HfNbSn2S4Se4 (P-1)

This crystal was derived from HfSnS2Se2 (C2/m; itself made from SnSe2 by substitution) by replacing 50% of the Hf by Nb in an ordered pattern.

How was it computed?
Our DFT code relaxed the cell in r2SCAN+D3(BJ), with our DFT code's soft PAW datasets, plane waves to 500 eV, Gaussian smearing of 0.1 eV. A copy was also relaxed with the hybrid HSE06+D3(BJ) (our DFT code) and rVV10 (our DFT code).

Computing times, on virtual CPUs of a shared Intel Xeon server
Method | k-points | One run
r2SCAN+D3(BJ) (our DFT code) | 6×6×5 | 3.3 min on 4 CPUs
rVV10 (our DFT code) | 6×6×5 | 93 s on 8 CPUs
r2SCAN (our DFT code) | 6×6×5 | 12 min on 2 CPUs
MS-B86bl (VASP) | 6×6×5 | not given
HSE12 (our DFT code) | 6×6×5 | 4.5 min on 12 CPUs
HSE06+D3(BJ) (our DFT code) | 6×6×5 | 2.9 min on 16 CPUs
One run is the wall time to compute the 12-atom cell from scratch, at fixed geometry with those k-points, plus any analysis of its bands, orbitals and charges, which differs between methods.

The formation energy's elemental references include the S8 molecule. HSE06+D3(BJ) (our DFT code): In tests on layered crystals, this functional made a layer's own lattice about 1% too small, and put the layers about 3% too close. HSE06+D3(BJ) tends to make a metal's bands too wide and its moments too large, so a GGA is often nearer to measurement. The density of states is a broadened average over interpolated bands, and can be 20% or more from the value at the Fermi level itself.

Where are the atoms?
The crystal is triclinic (P-1). Its primitive cell in extended XYZ format, in Å:
12
Lattice="6.819 -1.8332 -0.1238 3.8742 1.8337 5.6923 0.0002 -7.3318 -0.0012" pbc="T T T"
S 3.122 -3.669 4.017
S 3.185 0 3.993
S 7.508 -7.331 1.574
S 7.571 -3.662 1.55
Se 6.295 -1.793 4.424
Se 6.293 -5.537 4.424
Se 4.401 -1.794 1.143
Se 4.399 -5.538 1.143
Sn 0 0 0
Sn 0 -3.666 -0.001
Nb 5.347 0 2.784
Hf 5.347 -3.666 2.784

What does the calculation predict?
Method | Formation energy (eV/atom) | Volume per atom (Å³) | Density of states within 0.4 eV of E_F (states/eV per atom)
r2SCAN+D3(BJ) | −0.889 | 24.01 | 0.23
HSE06+D3(BJ) | −0.864 | 22.51 | 0.17
rVV10 | −0.748 | 24.67 | 0.32

It has no band gap in r2SCAN+D3(BJ). It has none in HSE12 or HSE06+D3(BJ) either.

What is known of its stability?
At 0 K, r2SCAN+D3(BJ) finds it unstable, with imaginary vibration at the zone centre (down to 81i cm⁻¹).